Crystal record: Sn8S5SeTe2 (P2/m)

This crystal was modelled from Pb8S5SeTe2 (P2/m; itself made from PbS by substitution) by replacing Pb by Sn.

The geometry is from r2SCAN (VASP, 500 eV cutoff) under symmetry constraints. Values from PBEsol (VASP) and the machine-learned potential MACE-MPA-0 follow a separate relaxation.

Computing times, on virtual CPUs of a shared Intel Xeon server
Method | k-points | One run
r2SCAN (VASP) | 4×8×2 | not given
r2SCAN (GPAW) | 4×8×2 | 8.8 min on 8 CPUs
PBEsol (VASP) | 4×8×2 | not given
TASK (GPAW) | 4×8×2 | 7.9 min on 8 CPUs
HSE06 (VASP) | 3×4×1 | not given
MACE-MPA-0 | n/a | under 1 s on 1 CPU
One run is the wall time to compute the 16-atom cell from scratch, at fixed geometry with those k-points, plus any analysis of its bands, orbitals and charges, which differs between methods.

A machine-learned potential finds that this structure, once disturbed, distorts and gains at least 23 meV per atom. The formation energy's elemental references include the S8 molecule.

Property | r2SCAN | PBEsol | MACE-MPA-0
Formation energy (eV/atom) | −0.334 | −0.386 | −0.363
Volume per atom (Å³) | 26.72 | 25.78 | 27.36
Bulk modulus (GPa) | n/a | n/a | 41

It has no band gap in r2SCAN. mBJ in the program VASP has no result, as it failed a test of convergence.

At 0 K, MACE-MPA-0 finds it unstable, with imaginary vibration at the zone centre (down to 80i cm⁻¹).

The crystal is monoclinic (P2/m). Its primitive cell in fractional coordinates:
a, b, c = 7.33, 4.235, 13.983 Å; α, β, γ = 90°, 99.91°, 90°
S 0.2504 0 0.7537
S 0.7503 0.5 0.7506
S 0 0 0
S 0.7496 0 0.2463
S 0.2497 0.5 0.2494
Se 0.5 0 0.5
Te 0.5 0.5 0
Te 0 0.5 0.5
Sn 0.8724 0 0.6361
Sn 0.3839 0.5 0.6342
Sn 0.6347 0 0.8669
Sn 0.1122 0.5 0.8724
Sn 0.3653 0 0.1331
Sn 0.8878 0.5 0.1276
Sn 0.1276 0 0.3639
Sn 0.6161 0.5 0.3658